Relaxed structures: InAlN2

In InAlN2, one In atom in 8 (site 2 of 2) was replaced by Zn or Cd. All runs used one cell of 32 atoms, in which the atoms and the lattice relaxed.

InAlN2 (P3m1), relaxed in r2SCAN (VASP):
{"group": "P3m1", "cell": {"a": 3.316, "c": 10.872}, "sites": [["Al", "1a", 0, 0, 0.7611], ["Al", "1b", "1/3", "2/3", 0.9838], ["In", "1a", 0, 0, 0.2352], ["In", "1b", "1/3", "2/3", 0.5118], ["N", "1a", 0, 0, 0.0333], ["N", "1a", 0, 0, 0.5897], ["N", "1b", "1/3", "2/3", 0.314], ["N", "1b", "1/3", "2/3", 0.8112]]}

Zn substituting for In (site 2 of 2) in InAlN2 (P3m1), 1 in 8, relaxed in r2SCAN (VASP):
{"group": "P3m1", "cell": {"a": 6.567, "c": 10.846}, "sites": [["Al", "1a", 0, 0, 0.2367], ["Al", "1b", "1/3", "2/3", 0.0157], ["Al", "3d", 0.3285, 0.1643, 0.0129], ["Al", "3d", 0.5009, 0.0018, 0.2371], ["In", "1b", "1/3", "2/3", 0.4869], ["In", "3d", 0.3311, 0.1656, 0.4937], ["In", "3d", 0.5002, 0.0005, 0.766], ["N", "1a", 0, 0, 0.4093], ["N", "1a", 0, 0, 0.9609], ["N", "1b", "1/3", "2/3", 0.1891], ["N", "1b", "1/3", "2/3", 0.6834], ["N", "3d", 0.0007, 0.5004, 0.966], ["N", "3d", 0.3182, 0.1591, 0.69], ["N", "3d", 0.333, 0.1665, 0.1871], ["N", "3d", 0.5016, 0.0032, 0.4103], ["Zn", "1a", 0, 0, 0.7683]]}

Zn substituting for In (site 2 of 2) in InAlN2 (P3m1), 1 in 8, relaxed in PBEsol (VASP):
{"group": "P3m1", "cell": {"a": 6.565, "c": 10.828}, "sites": [["Al", "1a", 0, 0, 0.2366], ["Al", "1b", "1/3", "2/3", 0.0149], ["Al", "3d", 0.3286, 0.1643, 0.0121], ["Al", "3d", 0.5009, 0.0018, 0.2369], ["In", "1b", "1/3", "2/3", 0.4872], ["In", "3d", 0.3311, 0.1655, 0.4943], ["In", "3d", 0.5004, 0.0007, 0.7656], ["N", "1a", 0, 0, 0.4101], ["N", "1a", 0, 0, 0.96], ["N", "1b", "1/3", "2/3", 0.1892], ["N", "1b", "1/3", "2/3", 0.6836], ["N", "3d", 0.0007, 0.5003, 0.9655], ["N", "3d", 0.3172, 0.1586, 0.6905], ["N", "3d", 0.333, 0.1665, 0.1872], ["N", "3d", 0.5017, 0.0034, 0.4111], ["Zn", "1a", 0, 0, 0.7689]]}

Cd substituting for In (site 2 of 2) in InAlN2 (P3m1), 1 in 8, relaxed in r2SCAN (VASP):
{"group": "P3m1", "cell": {"a": 6.602, "c": 10.948}, "sites": [["Al", "1a", 0, 0, 0.2355], ["Al", "1b", "1/3", "2/3", 0.0156], ["Al", "3d", 0.3317, 0.1658, 0.0172], ["Al", "3d", 0.5002, 0.0003, 0.2383], ["Cd", "1a", 0, 0, 0.7739], ["In", "1b", "1/3", "2/3", 0.4895], ["In", "3d", 0.333, 0.1665, 0.4882], ["In", "3d", 0.5005, 0.0009, 0.7657], ["N", "1a", 0, 0, 0.4076], ["N", "1a", 0, 0, 0.9773], ["N", "1b", "1/3", "2/3", 0.1876], ["N", "1b", "1/3", "2/3", 0.6857], ["N", "3d", 0.0011, 0.5005, 0.4092], ["N", "3d", 0.3357, 0.1679, 0.1893], ["N", "3d", 0.3387, 0.1693, 0.6819], ["N", "3d", 0.5001, 0.0002, 0.966]]}

Cd substituting for In (site 2 of 2) in InAlN2 (P3m1), 1 in 8, relaxed in PBEsol (VASP):
{"group": "P3m1", "cell": {"a": 6.599, "c": 10.927}, "sites": [["Al", "1a", 0, 0, 0.2352], ["Al", "1b", "1/3", "2/3", 0.0149], ["Al", "3d", 0.3319, 0.166, 0.0163], ["Al", "3d", 0.5002, 0.0003, 0.2381], ["Cd", "1a", 0, 0, 0.774], ["In", "1b", "1/3", "2/3", 0.49], ["In", "3d", 0.3329, 0.1665, 0.4888], ["In", "3d", 0.5005, 0.001, 0.7655], ["N", "1a", 0, 0, 0.4083], ["N", "1a", 0, 0, 0.9765], ["N", "1b", "1/3", "2/3", 0.1877], ["N", "1b", "1/3", "2/3", 0.6859], ["N", "3d", 0.001, 0.5005, 0.41], ["N", "3d", 0.3357, 0.1679, 0.1892], ["N", "3d", 0.3376, 0.1688, 0.6824], ["N", "3d", 0.5001, 0.0002, 0.9655]]}
